Crystal record: Ba2TiRuO6 (C2/m)

Ba2TiRuO6 was built from Ba2PbRuO6 (C2/m; itself made from SrRuO3 by substitution) by replacing Pb by Ti.

Structure relaxed by PBE in the program VASP. Also run on that structure: revTPSS (VASP). Relaxed separately: the machine-learned potential MACE-MPA-0.

Computing times, on virtual CPUs of a shared server
Method | k-points | One run
PBE (VASP) | 10×10×4 | 4.7 min on 16 CPUs
revTPSS (VASP) | 10×10×4 | 17 min on 8 CPUs
MACE-MPA-0 | n/a | under 1 s on 1 CPU
One run is the wall time to compute the 10-atom cell from scratch, at fixed geometry with those k-points, plus any analysis of its bands, orbitals and charges, which differs between methods.

A machine-learned potential finds that this structure, once disturbed, distorts and gains at least 26 meV per atom. PBE often misses the gap of magnetic compounds like this one. The spins were started parallel, and another order may lie lower.

The crystal is monoclinic (C2/m). Its primitive cell in JSON:
{"lattice_angstrom": [[5.4646, -1.6063, -0.0244], [5.4646, 1.6063, -0.0244], [-0.0351, 0.0, 7.7226]], "species": ["O", "O", "O", "O", "O", "O", "Ru", "Ba", "Ba", "Ti"], "fractional": [[0.9587, 0.9587, 0.7514], [0.0413, 0.0413, 0.2486], [0.6161, 0.6161, 0.963], [0.3839, 0.3839, 0.037], [0.6148, 0.6148, 0.5402], [0.3852, 0.3852, 0.4598], [0.0, 0.0, 0.5], [0.2546, 0.2546, 0.7472], [0.7454, 0.7454, 0.2528], [0.0, 0.0, 0.0]]}

Property | PBE | MACE-MPA-0 | revTPSS
Formation energy (eV/atom) | −2.289 | −2.360 | n/a
Spin moment per atom (μB) | 0.19 | n/a | 0.20
Volume per atom (Å³) | 13.56 | 13.76 | n/a
Bulk modulus (GPa) | n/a | 138 | n/a

It has no band gap in PBE, and the states at the Fermi level are mainly Ru d and O p.

At 0 K, MACE-MPA-0 finds it unstable, with imaginary vibration at the zone centre (down to 251i cm⁻¹).